Li2SnSTe2 (P3m1)

Li2SnSTe2 was modelled from In2GeSTe2 (P3m1; itself made from InTe by substitution) by replacing Ge by Sn, then replacing In by Ag, then replacing Ag by Li.

Structure relaxed by r2SCAN in our DFT code. Relaxed separately: the hybrid HSE06 (our DFT code), PBEsol (our DFT code) and the machine-learned potential PET-OMAD-S.

Computing times, on virtual CPUs of a shared AMD EPYC server
Method | k-points | One run
r2SCAN (our DFT code) | 11×11×4 | 53 s on 1 CPU
r2SCAN (VASP) | 11×11×4 | not given
PBEsol (our DFT code) | 11×11×4 | 32 s on 1 CPU
MVS (VASP) | 11×11×4 | not given
r2SCAN+SOC (VASP) | 11×11×4 | not given
HSE06 (our DFT code) | 9×9×3 | 1.7 min on 4 CPUs
PET-OMAD-S | n/a | under 1 s on 1 CPU
One run is the wall time to compute the 6-atom cell from scratch, at fixed geometry with those k-points, plus any analysis of its bands, orbitals and charges, which differs between methods.

The formation energy's elemental references include the S8 molecule. HSE06 tends to make a metal's bands too wide and its moments too large, so a GGA is often nearer to measurement. The density of states is a broadened average over interpolated bands, and can be 20% or more from the value at the Fermi level itself.

{"space_group": "P3m1 (No. 156)", "abc_angstrom": [3.971, 3.971, 10.582], "angles": [90, 90, 120], "sites": [["S", "1c", 0.6667, 0.3333, 0.8357], ["Sn", "1a", 0, 0, 0.9779], ["Li", "1c", 0.6667, 0.3333, 0.355], ["Li", "1b", 0.3333, 0.6667, 0.6728], ["Te", "1b", 0.3333, 0.6667, 0.1513], ["Te", "1a", 0, 0, 0.5074]]}

At 0 K, r2SCAN finds no imaginary vibration at the zone centre.

Property | r2SCAN | HSE06 | PBEsol | PET-OMAD-S
Formation energy (eV/atom) | −0.644 | −0.584 | −0.582 | −0.594
Volume per atom (Å³) | 24.09 | 23.63 | 22.88 | 22.63
Bulk modulus (GPa) | n/a | 30 | 33 | 38
Density of states at E_F (states/eV per atom) | 0.40 | 0.32 | 0.50 | n/a
Shear modulus (GPa) | n/a | n/a | 11 | 13
Debye temperature from elasticity (K) | n/a | n/a | 177 | 191
Highest phonon at Γ (cm⁻¹) | 277 | 285 | 282 | 302

It has no band gap in r2SCAN. It has none in HSE06 either.